Relaxed structures: CdSnSb2

In CdSnSb2, every Sn atom was replaced by Si or Pb. Each began in the structure of CdSnSb2, and the atoms and the lattice relaxed within its symmetry.

CdSnSb2 (I-42d), relaxed in LDA (GPAW):
{"group": "I-42d", "cell": {"a": 6.416, "c": 12.752}, "sites": [["Cd", "4a", 0, 0, 0], ["Sb", "8d", 0.2441, 0.75, 0.125], ["Sn", "4b", 0, 0, 0.5]]}

CdSiSb2 (I-42d), relaxed in LDA (GPAW):
{"group": "I-42d", "cell": {"a": 6.205, "c": 11.922}, "sites": [["Cd", "4a", 0, 0, 0], ["Sb", "8d", 0.2256, 0.75, 0.625], ["Si", "4b", 0, 0, 0.5]]}

CdPbSb2 (I-42d), relaxed in PBEsol (VASP):
{"group": "I-42d", "cell": {"a": 6.583, "c": 13.216}, "sites": [["Cd", "4a", 0, 0, 0], ["Pb", "4b", 0, 0, 0.5], ["Sb", "8d", 0.2349, 0.75, 0.125]]}

CdPbSb2 (I-42d), relaxed in LDA (GPAW):
{"group": "I-42d", "cell": {"a": 6.484, "c": 13.028}, "sites": [["Cd", "4a", 0, 0, 0], ["Pb", "4b", 0, 0, 0.5], ["Sb", "8d", 0.2334, 0.75, 0.125]]}

CdPbSb2 (I-42d), held on the lattice of CdSnSb2, relaxed in r2SCAN (VASP):
{"group": "I-42d", "cell": {"a": 6.568, "c": 12.981}, "sites": [["Cd", "4a", 0, 0, 0], ["Pb", "4b", 0, 0, 0.5], ["Sb", "8d", 0.237, 0.75, 0.125]]}

CdPbSb2 (I-42d), held on the lattice of CdSnSb2, relaxed in PBEsol (VASP):
{"group": "I-42d", "cell": {"a": 6.517, "c": 12.914}, "sites": [["Cd", "4a", 0, 0, 0], ["Pb", "4b", 0, 0, 0.5], ["Sb", "8d", 0.2346, 0.75, 0.125]]}

CdPbSb2 (I-42d), held on the lattice of CdSnSb2, relaxed in LDA (GPAW):
{"group": "I-42d", "cell": {"a": 6.418, "c": 12.75}, "sites": [["Cd", "4a", 0, 0, 0], ["Pb", "4b", 0, 0, 0.5], ["Sb", "8d", 0.2332, 0.75, 0.125]]}
